Relaxed structures: Ta2RuSi2

In Ta2RuSi2, every Ru atom was replaced by Fe, Co or Ni. Each began in the structure of Ta2RuSi2, and the atoms and the lattice relaxed within its symmetry.

Ta2RuSi2 (P4/mbm), relaxed in PBEsol (GPAW):
{"group": "P4/mbm", "cell": {"a": 6.054, "c": 4.055}, "sites": [["Ru", "2b", 0, 0, 0.5], ["Si", "4h", 0.1383, 0.3617, 0.5], ["Ta", "4g", 0.1608, 0.6608, 0]]}

Ta2RuSi2 (P4/mbm), relaxed in optB88-vdW (VASP):
{"group": "P4/mbm", "cell": {"a": 6.098, "c": 4.103}, "sites": [["Ru", "2b", 0, 0, 0.5], ["Si", "4h", 0.1381, 0.3619, 0.5], ["Ta", "4g", 0.1602, 0.6602, 0]]}

Ta2RuSi2 (P4/mbm), relaxed in revTPSS (VASP):
{"group": "P4/mbm", "cell": {"a": 6.05, "c": 4.046}, "sites": [["Ru", "2b", 0, 0, 0.5], ["Si", "4h", 0.1378, 0.3622, 0.5], ["Ta", "4g", 0.1611, 0.6611, 0]]}

Ta2RuSi2 (P4/mbm), relaxed in TM (VASP):
{"group": "P4/mbm", "cell": {"a": 6.057, "c": 4.044}, "sites": [["Ru", "2b", 0, 0, 0.5], ["Si", "4h", 0.1375, 0.3625, 0.5], ["Ta", "4g", 0.1613, 0.6613, 0]]}

Ta2FeSi2 (P4/mbm), relaxed in PBEsol (GPAW):
{"group": "P4/mbm", "cell": {"a": 5.89, "c": 4.049}, "sites": [["Fe", "2b", 0, 0, 0.5], ["Si", "4h", 0.1423, 0.3577, 0.5], ["Ta", "4g", 0.1632, 0.6632, 0]]}

Ta2FeSi2 (P4/mbm), relaxed in optB88-vdW (VASP):
{"group": "P4/mbm", "cell": {"a": 5.928, "c": 4.096}, "sites": [["Fe", "2b", 0, 0, 0.5], ["Si", "4h", 0.1425, 0.3575, 0.5], ["Ta", "4g", 0.163, 0.663, 0]]}

Ta2FeSi2 (P4/mbm), relaxed in TM (VASP):
{"group": "P4/mbm", "cell": {"a": 5.886, "c": 4.039}, "sites": [["Fe", "2b", 0, 0, 0.5], ["Si", "4h", 0.1417, 0.3583, 0.5], ["Ta", "4g", 0.1638, 0.6638, 0]]}

Ta2CoSi2 (P4/mbm), relaxed in PBEsol (GPAW):
{"group": "P4/mbm", "cell": {"a": 5.917, "c": 3.992}, "sites": [["Co", "2b", 0, 0, 0.5], ["Si", "4h", 0.1401, 0.3599, 0.5], ["Ta", "4g", 0.1678, 0.6678, 0]]}

Ta2CoSi2 (P4/mbm), relaxed in optB88-vdW (VASP):
{"group": "P4/mbm", "cell": {"a": 5.96, "c": 4.036}, "sites": [["Co", "2b", 0, 0, 0.5], ["Si", "4h", 0.14, 0.36, 0.5], ["Ta", "4g", 0.1685, 0.6685, 0]]}

Ta2CoSi2 (P4/mbm), relaxed in TM (VASP):
{"group": "P4/mbm", "cell": {"a": 5.935, "c": 3.956}, "sites": [["Co", "2b", 0, 0, 0.5], ["Si", "4h", 0.1389, 0.3611, 0.5], ["Ta", "4g", 0.1689, 0.6689, 0]]}

Ta2NiSi2 (P4/mbm), relaxed in PBEsol (GPAW):
{"group": "P4/mbm", "cell": {"a": 6.117, "c": 3.768}, "sites": [["Ni", "2b", 0, 0, 0.5], ["Si", "4h", 0.134, 0.366, 0.5], ["Ta", "4g", 0.1727, 0.6727, 0]]}

Ta2NiSi2 (P4/mbm), relaxed in optB88-vdW (VASP):
{"group": "P4/mbm", "cell": {"a": 6.187, "c": 3.786}, "sites": [["Ni", "2b", 0, 0, 0.5], ["Si", "4h", 0.1333, 0.3667, 0.5], ["Ta", "4g", 0.1739, 0.6739, 0]]}

Ta2NiSi2 (P4/mbm), relaxed in revTPSS (VASP):
{"group": "P4/mbm", "cell": {"a": 6.114, "c": 3.753}, "sites": [["Ni", "2b", 0, 0, 0.5], ["Si", "4h", 0.1335, 0.3665, 0.5], ["Ta", "4g", 0.173, 0.673, 0]]}

Ta2NiSi2 (P4/mbm), relaxed in TM (VASP):
{"group": "P4/mbm", "cell": {"a": 6.122, "c": 3.751}, "sites": [["Ni", "2b", 0, 0, 0.5], ["Si", "4h", 0.1332, 0.3668, 0.5], ["Ta", "4g", 0.1731, 0.6731, 0]]}
